Computed properties of C4H7BrINTe2 (Cc)

C4H7BrINTe2 was built from C4H7BrINS2 (Cc) by replacing S by Te.

How was it computed?
Structure relaxed by HSE06 in our DFT code. Relaxed separately: r2SCAN (our DFT code).

Computing times, on virtual CPUs of a shared AMD EPYC server
Method | k-points | One run
HSE06 (our DFT code) | 4×4×2 | 2.3 min on 4 CPUs
HSE06 (VASP) | 3×3×2 | not given
r2SCAN (our DFT code) | 4×4×2 | 2.1 min on 2 CPUs
MN15-L (VASP) | 4×4×2 | not given
LAK (VASP) | 4×4×2 | not given
ωB97X (VASP) | 2×2×1 | not given
One run is the wall time to compute the 32-atom cell from scratch, at fixed geometry with those k-points, plus any analysis of its bands, orbitals and charges, which differs between methods. Semilocal runs correct the energies, forces and stresses of HSE06 (VASP) for a coarse k-mesh, and a single run's time leaves them out.

Spin-orbit coupling is left out of the properties listed below, though the crystal holds I and Te. The formation energy's elemental references include the Br2 molecule, diamond-cubic C and the I2 molecule.

Where are the atoms?
Monoclinic, Cc (No. 9), with a = 18.563 Å, b = 6.529 Å, c = 13.311 Å, β = 132.9°
H 4a (0.4806, 0.038, 0.9636), 4a (0.3919, 0.021, 0.4725), 4a (0.0496, 0.186, 0.6254), 4a (0.0187, 0.636, 0.1924), 4a (0.3260, 0.003, 0.2222), 4a (0.3878, 0.210, 0.7266), 4a (0.2600, 0.225, 0.6382)
C 4a (0.3232, 0.609, 0.3648), 4a (0.4324, 0.104, 0.9747), 4a (0.4902, 0.229, 0.1041), 4a (0.3316, 0.163, 0.7271)
N 4a (0.3596, 0.232, 0.8531)
Te 4a (0.2198, 0.417, 0.1983), 4a (0.3888, 0.448, 0.0675)
Br 4a (0.0657, 0.016, 0.9018)
I 4a (0.1617, 0.214, 0.3147)

What does the calculation predict?
Band gap (eV): HSE06 gives 2.74, r2SCAN gives 1.91
Formation energy (eV/atom): HSE06 gives −0.061, r2SCAN gives −0.079
Volume per atom (Å³): HSE06 gives 18.45, r2SCAN gives 16.76
Harmonic-mean hole mass (m_e): HSE06 gives 2.32, r2SCAN gives 2.17

In HSE06 the gap is nearly direct. ωB97X typically makes a semiconductor's gap 4.2 eV too wide. The hybrid ωB97X in the program VASP disagrees on the band gap, giving 7.28 eV. r2SCAN+D4 in our DFT code has no result, as its relaxation didn't settle in 14 steps. The machine-learned potential MACE-MPA-0 has no result, as it relaxes the parent to another structure.